Crystal record: CoPdBiAs (Pmm2)

This crystal was built from CoNiPAs (Pmm2; itself made from NiAs by substitution) by replacing Ni by Pd, then replacing P by Bi.

Method
We optimised the atoms and lattice with plane-wave r2SCAN in VASP, keeping the symmetry. We then ran WC (Quantum ESPRESSO) on the result. For comparison we relaxed it with PBEsol (VASP) and the machine-learned potential SevenNet-l3i5.

Computing times, on virtual CPUs of a shared Intel Xeon server
Method | k-points | One run
r2SCAN (VASP) | 10×7×6 | not given
PBEsol (VASP) | 10×7×6 | not given
WC (Quantum ESPRESSO) | 10×7×6 | 3 min on 6 CPUs
revTPSS (VASP) | 10×7×6 | not given
SevenNet-l3i5 | n/a | under 1 s on 1 CPU
One run is the wall time to compute the 8-atom cell from scratch, at fixed geometry with those k-points, plus any analysis of its bands, orbitals and charges, which differs between methods.

A machine-learned potential finds that this structure, once disturbed, distorts and gains at least 8 meV per atom. The properties listed below are for a state with no moment on Co. The density of states is a broadened average over interpolated bands, and can be 20% or more from the value at the Fermi level itself.

Structure
data_CoPdBiAs
_symmetry_space_group_name_H-M 'Pmm2'
_symmetry_Int_Tables_number 25
_cell_length_a 3.813
_cell_length_b 5.553
_cell_length_c 6.823
_cell_angle_alpha 90
_cell_angle_beta 90
_cell_angle_gamma 90
loop_
_atom_site_label
_atom_site_fract_x
_atom_site_fract_y
_atom_site_fract_z
Bi1 0.5 0 0.1473
Bi2 0 0 0.6929
Co1 0 0.2829 0.0046
Pd1 0.5 0.262 0.493
As1 0 0.5 0.3054
As2 0.5 0.5 0.8593

Stability
At 0 K, SevenNet-l3i5 finds a vibration that is very soft or unstable.

Properties
Property | Method and value
Formation energy (eV/atom) | r2SCAN gives −0.032, PBEsol gives −0.118, SevenNet-l3i5 gives −0.157
Volume per atom (Å³) | r2SCAN gives 18.06, PBEsol gives 17.66, SevenNet-l3i5 gives 18.41
Density of states at E_F (states/eV per atom) | r2SCAN gives 0.69, PBEsol gives 0.73, WC gives 0.76

It has no band gap in r2SCAN.